Relaxed structures: GaPb11S2Te10

A second Ga atom was put on Pb sites at different distances from the first, in Ga-doped Pb6STe5. All runs used one cell of 24 atoms, in which the atoms and the lattice relaxed.

GaPb11S2Te10 (P1), relaxed in PBEsol:
24
Lattice="2.6246 -4.4183 -7.3192 -2.6374 -4.4351 7.3249 -9.0435 2.205 -7.2666" pbc="T T T"
Te -4.018 -2.189 -10.971
Pb -6.527 -2.215 -9.012
Te -5.235 -4.587 -7.351
Te -1.315 -2.256 -7.281
S 2.451 -4.41 -7.196
Pb -7.915 -4.476 -5.682
Pb -7.904 0.042 -5.651
Pb 0.24 -4.405 -5.452
Pb -3.902 -2.248 -5.532
Pb -3.84 -6.63 -5.353
Te -6.62 -2.227 -3.708
Te -2.487 -0.064 -3.607
Te -2.525 -4.384 -3.523
Te -10.315 -4.283 -3.458
Te -10.319 -0.161 -3.465
Ga -8.815 -2.236 -1.955
Pb -5.172 -0.015 -1.933
Pb -5.173 -4.404 -1.841
Pb -1.192 -6.683 -1.668
Pb -1.154 -2.189 -1.616
S -0.058 -4.441 0.018
Te -7.87 -4.299 0.002
Te -3.932 -2.156 0.076
Pb -2.442 -4.432 1.704

GaPb11S2Te10 (P1), relaxed in r2SCAN:
24
Lattice="2.7054 -4.47 -7.4427 -2.7193 -4.5286 7.4734 -9.1552 2.2606 -7.3474" pbc="T T T"
Te -4.013 -2.233 -11.123
Pb -6.476 -2.223 -9.201
Te -5.347 -4.676 -7.421
Te -1.321 -2.295 -7.371
S 2.484 -4.5 -7.242
Pb -8.01 -4.526 -5.727
Pb -7.977 0.084 -5.715
Pb -3.928 -2.197 -5.631
Pb -3.839 -6.711 -5.468
Pb 0.284 -4.457 -5.542
Te -6.718 -2.293 -3.708
Te -2.58 -0.069 -3.619
Te -2.574 -4.465 -3.52
Te -10.508 -0.144 -3.476
Te -10.48 -4.339 -3.401
Ga -8.937 -2.198 -2.024
Pb -5.222 -0.028 -1.924
Pb -5.217 -4.472 -1.843
Pb -1.206 -6.699 -1.688
Pb -1.167 -2.17 -1.665
S -0.129 -4.569 0.074
Te -8.003 -4.405 0.09
Te -3.998 -2.219 0.131
Pb -2.429 -4.521 1.741

GaPb5STe5 (P1), close pair, relaxed in PBEsol:
24
Lattice="2.6509 -4.4172 -7.2782 -2.6566 -4.418 7.2769 -8.9824 2.202 -7.1699" pbc="T T T"
Te -3.926 -2.132 -10.828
Pb -6.443 -2.201 -8.917
Te -5.262 -4.666 -7.352
S 2.373 -4.405 -7.115
Pb -7.891 -4.499 -5.593
Pb 0.065 -4.425 -5.486
Pb -7.76 0.102 -5.521
Pb -3.721 -2.25 -5.418
Pb -3.807 -6.608 -5.288
Te -6.518 -2.269 -3.679
Te -2.482 -0.06 -3.567
Te -2.611 -4.373 -3.424
Te -10.236 -4.198 -3.313
Te -10.2 -0.231 -3.332
Ga -8.614 -2.269 -1.996
Pb -5.151 -0.005 -1.891
Ga -5.173 -4.378 -1.834
Pb -1.112 -6.657 -1.604
Pb -1.15 -2.191 -1.552
Te -7.827 -4.227 -0.068
Te -3.955 -6.602 -0.015
S -0.074 -4.441 0.009
Te -3.968 -2.216 0.045
Pb -2.415 -4.399 1.688

GaPb5STe5 (P1), close pair, relaxed in r2SCAN:
24
Lattice="2.724 -4.507 -7.3905 -2.725 -4.4875 7.3786 -9.1693 2.238 -7.2531" pbc="T T T"
Te -3.992 -2.217 -11.009
Pb -6.464 -2.248 -9.113
Te -5.377 -4.749 -7.449
Te -1.324 -2.27 -7.331
S 2.402 -4.458 -7.227
Pb -8.013 -4.576 -5.662
Pb 0.11 -4.49 -5.615
Pb -7.935 0.131 -5.569
Pb -3.824 -6.738 -5.446
Pb -3.745 -2.308 -5.424
Te -6.724 -2.273 -3.7
Te -2.599 -0.071 -3.596
Te -2.677 -4.451 -3.497
Te -10.453 -4.285 -3.352
Te -10.434 -0.31 -3.268
Ga -8.806 -2.283 -2.01
Ga -5.225 -4.437 -1.874
Pb -5.237 -0.013 -1.888
Pb -1.121 -6.784 -1.6
Pb -1.141 -2.247 -1.626
Te -8.136 -4.216 -0.085
S -0.159 -4.567 0.007
Te -4.021 -2.238 0.072
Pb -2.422 -4.493 1.703

GaPb5STe5 (P1), far pair, relaxed in PBEsol:
24
Lattice="2.6564 -4.4279 -7.2512 -2.605 -4.4287 7.2706 -9.1145 2.283 -7.2297" pbc="T T T"
Te -4.077 -2.125 -10.913
Pb -6.602 -2.178 -8.99
Te -5.42 -4.748 -7.52
Te -1.42 -2.194 -7.179
Te -5.2 0.051 -7.218
S 2.408 -4.41 -7.127
Pb -7.963 -4.443 -5.674
Pb -8.015 0.107 -5.604
Pb 0.22 -4.407 -5.392
Pb -3.842 -6.564 -5.321
Ga -3.717 -2.168 -5.307
Te -6.553 -2.187 -3.767
Te 1.302 -6.676 -3.566
Te -2.561 -0.025 -3.626
Te -2.541 -4.296 -3.547
Te -10.236 -3.961 -3.27
Pb -5.205 0.059 -1.924
Pb -5.119 -4.416 -1.818
Ga -8.369 -2.527 -1.827
Pb -1.246 -6.621 -1.658
Pb -1.153 -2.129 -1.595
S -0.083 -4.411 -0.005
Te -3.947 -2.08 0.076
Pb -2.436 -4.389 1.685

GaPb5STe5 (P1), far pair, relaxed in r2SCAN:
24
Lattice="2.7564 -4.5467 -7.3614 -2.6344 -4.4972 7.3756 -9.3407 2.3981 -7.3297" pbc="T T T"
Te -4.135 -2.128 -11.076
Pb -6.615 -2.221 -9.186
Te -5.614 -4.864 -7.698
Te -1.423 -2.159 -7.321
S 2.433 -4.464 -7.241
Pb -8.067 -4.612 -5.736
Pb -8.168 0.048 -5.633
Pb 0.218 -4.49 -5.545
Pb -3.805 -6.703 -5.427
Ga -3.703 -2.209 -5.355
Te -6.761 -2.152 -3.761
Te 1.318 -6.699 -3.704
Te -2.684 0.062 -3.651
Te -2.581 -4.338 -3.579
Te -10.452 -3.917 -3.27
Pb -5.179 -4.495 -1.861
Pb -5.278 0.056 -1.914
Ga -8.572 -2.55 -1.839
Pb -1.202 -6.833 -1.677
Pb -1.113 -2.239 -1.591
Te -7.975 -4.356 0.032
S -0.117 -4.391 0.042
Te -4.031 -2.077 0.073
Pb -2.385 -4.466 1.724

Pb6STe5 (P1), relaxed in PBEsol:
24
Lattice="2.5879 -4.4922 -7.33 -2.5952 -4.4955 7.3297 -9.0728 2.2393 -7.3313" pbc="T T T"
Te -4.049 -2.249 -11.058
Pb -6.596 -2.253 -9.058
Te -1.341 -2.246 -7.354
Te -5.157 -4.498 -7.302
S 2.579 -4.49 -7.325
Pb -7.906 -4.504 -5.684
Pb -7.902 -0.01 -5.684
Pb 0.127 -4.494 -5.615
Pb -3.871 -6.745 -5.4
Pb -3.868 -2.251 -5.401
Te 1.285 -6.738 -3.663
Te -6.64 -2.251 -3.728
Te 1.288 -2.244 -3.663
Te -2.449 -4.495 -3.598
Pb -5.202 -4.499 -1.934
Pb -5.199 -0.006 -1.934
Pb -1.175 -6.745 -1.65
Pb -9.188 -2.255 -1.728
Pb -1.17 -2.252 -1.649
Te -7.749 -4.499 0.028
S -0.013 -4.491 0.005
Te -3.933 -2.248 -0.025
Pb -2.464 -4.496 1.714
Te -5.041 -4.497 3.731

Pb6STe5 (P1), relaxed in r2SCAN:
24
Lattice="2.6797 -4.6367 -7.4586 -2.6399 -4.5612 7.4265 -9.2246 2.3135 -7.4011" pbc="T T T"
Te -4.071 -2.252 -11.181
Pb -6.557 -2.326 -9.261
Te -5.263 -4.541 -7.385
Pb -7.997 -4.734 -5.75
Pb 0.236 -4.627 -5.74
Pb -8.017 -0.139 -5.735
Pb -3.855 -2.366 -5.528
Te 1.319 -6.851 -3.721
Te -6.732 -2.214 -3.738
Te -2.547 -4.543 -3.639
Pb -5.237 -4.63 -1.945
Pb -5.256 -0.03 -1.927
Pb -9.219 -2.288 -1.817
Pb -1.155 -7.066 -1.736
Pb -1.175 -2.469 -1.719
S -0.056 -9.061 0.03
Te -3.98 -6.812 -0.008
S -0.076 -4.461 0.048
Te -4 -2.214 0.008
Te -7.923 -4.503 0.057
Pb -2.425 -4.588 1.704
Pb -6.514 -2.328 1.914
Te -1.341 -6.814 3.721
Te -5.207 -4.506 3.805
